Tetragonal CdGa3 from first principles

CdGa3 was built from MgGa3 (Pmm2) by replacing Mg by Cd.

How was it computed?
Structure relaxed by r2SCAN in the program VASP. Also run on that structure: the hybrid HSE06 (VASP). Relaxed separately: PBEsol (VASP) and the machine-learned potential PET-OMAD-S.

Computing times, on virtual CPUs of a shared Intel Xeon server
Method | k-points | One run
r2SCAN (VASP) | 9×10×10 | not given
r2SCAN (GPAW) | 9×10×10 | 2.1 min on 4 CPUs
PBEsol (VASP) | 9×10×10 | not given
rSCAN (GPAW) | 9×10×10 | 5.7 min on 2 CPUs
TM (VASP) | 9×10×10 | not given
HSE06 (VASP) | 8×8×8 | not given
PET-OMAD-S | n/a | under 1 s on 1 CPU
One run is the wall time to compute the 4-atom cell from scratch, at fixed geometry with those k-points, plus any analysis of its bands, orbitals and charges, which differs between methods. HSE06 (VASP) takes its exact exchange from every second k-point along each axis.

A machine-learned potential finds that this structure, once disturbed, distorts and gains at least 7 meV per atom. The relaxed crystal lies within 0.1 Å of the higher symmetry Pm-3m. In a test of crystals so near a higher symmetry, about one in twenty had stopped over 1 meV per atom short of its minimum. The Fermi velocity is from interpolated bands, which at times puts it 10 to 20% too low. HSE06 tends to make a metal's bands too wide and its moments too large, so a GGA is often nearer to measurement. The density of states is a broadened average over interpolated bands, and can be 20% or more from the value at the Fermi level itself.

Where are the atoms?
The crystal is tetragonal (P4/mmm). Its primitive cell in POSCAR format:
CdGa3
1.0
4.2288 0 0
0 4.2553 0
0 0 4.2553
Cd Ga
1 3
Direct
0 0 0.922
0 0.5 0.422
0.5 0 0.422
0.5 0.5 0.922

What does the calculation predict?
Property | r2SCAN | HSE06 | PBEsol | PET-OMAD-S
Formation energy (eV/atom) | 0.145 | n/a | 0.055 | 0.047
Volume per atom (Å³) | 19.14 | n/a | 18.81 | 19.00
Bulk modulus (GPa) | n/a | n/a | 60 | 50
Density of states at E_F (states/eV per atom) | 0.33 | 0.31 | 0.36 | n/a
Shear modulus (GPa) | n/a | n/a | 7 | 4
Debye temperature from elasticity (K) | n/a | n/a | 126 | 100
Highest phonon at Γ (cm⁻¹) | n/a | n/a | 146 | 141
Mean Fermi velocity (10⁵ m/s) | 14.3 | 15.7 | 13.4 | n/a

It has no band gap in r2SCAN, and the states at the Fermi level are mainly Ga p and Ga s. It has none in HSE06 either.

What is known of its stability?
At 0 K, PBEsol finds no imaginary vibration at the zone centre, though PET-OMAD-S finds it unstable, with imaginary vibration in a supercell of 32 atoms (down to 31i cm⁻¹). In r2SCAN it is unstable against its elements.